Crystal record: Hf9Mo3CrCo (P63/mmc)

The starting structure is that of Hf9Mo4Ni (P63/mmc), with the Mo on one of its sites replaced by Cr, and Ni replaced by Co.

Method
VASP relaxed the atoms and the lattice in PBE, with PBE PAW potentials (Cr_pv, Co, Mo_pv, Hf_pv), a 520 eV cutoff, Gaussian smearing of 0.1 eV and 4×4×3 k-points along the computed cell's own vectors. The spins are collinear and spin–orbit coupling is left out, so no moment has an orbital part. An atom's moment is the part within a sphere round it, so the atoms' moments needn't add up to the cell's.

Computing times, on virtual CPUs of a shared Intel Xeon server
Method | k-points | Work | Runs | Total CPU time
PBE (VASP) | 4×4×3 | 1 cell of 28 atoms, relaxed | 4 | 5 h
A total includes any relaxation, mostly from another method's geometry, and further runs for band edges, spin states, other properties or references, whose cells and meshes can differ.

The PBE formation energy is against the pure elements, each relaxed by the same method, and has no fitted corrections. In a test on known compounds, such values lay typically 0.05 eV per atom from measured enthalpies, and over 0.18 in one case of ten. It doesn't show whether the crystal is stable against other compounds.

Structure
The crystal is hexagonal (P63/mmc). Its 28-atom cell in extended XYZ format, in Å:
28
Lattice="8.6521 0 0 -4.326 7.4929 0 0 0 8.2885" pbc="T T T"
Cr 0 0 4.144
Cr 0 0 0
Co 0 4.995 2.072
Co 4.326 2.498 6.216
Mo 7.235 0.818 2.072
Mo 4.326 5.857 2.072
Mo 1.417 0.818 2.072
Mo -2.909 6.675 6.216
Mo 0 1.636 6.216
Mo 2.909 6.675 6.216
Hf -1.732 5.995 3.661
Hf 0 2.995 3.661
Hf 1.732 5.995 3.661
Hf 6.058 1.498 4.627
Hf 4.326 4.497 4.627
Hf 2.594 1.498 4.627
Hf 6.058 1.498 7.806
Hf 4.326 4.497 7.806
Hf 2.594 1.498 7.806
Hf -1.732 5.995 0.483
Hf 0 2.995 0.483
Hf 1.732 5.995 0.483
Hf 2.71 3.431 2.072
Hf 4.326 0.631 2.072
Hf 5.942 3.431 2.072
Hf 1.616 4.062 6.216
Hf 0 6.861 6.216
Hf -1.616 4.062 6.216

Spin moments in μB, in the same order of atoms:
PBE: 0.00 0.00 0.00 0.00 0.00 0.00 0.00 0.00 0.00 0.00 0.00 0.00 0.00 0.00 0.00 0.00 0.00 0.00 0.00 0.00 0.00 0.00 0.00 0.00 0.00 0.00 0.00 0.00

Results
Net spin moment of the 28-atom cell: PBE gives 0.00 μB
Formation energy: PBE gives −0.150 eV/atom
Volume: PBE gives 19.19 Å³ per atom

In PBE the state given has no atom with a moment of 0.1 μB or more, and no gap or one of under 0.1 eV. Its spins started with sizes of 3 μB on Cr and 2.5 μB on Co. The crystal was first relaxed from a start with parallel spins, and two other patterns of signs were then tried at that geometry. Both ended with much the same moments as the first. An order that wasn't tried may lie lower. The relaxation kept the symmetry of the atoms and their starting spins. Any distortions of under 0.02 Å were then averaged out.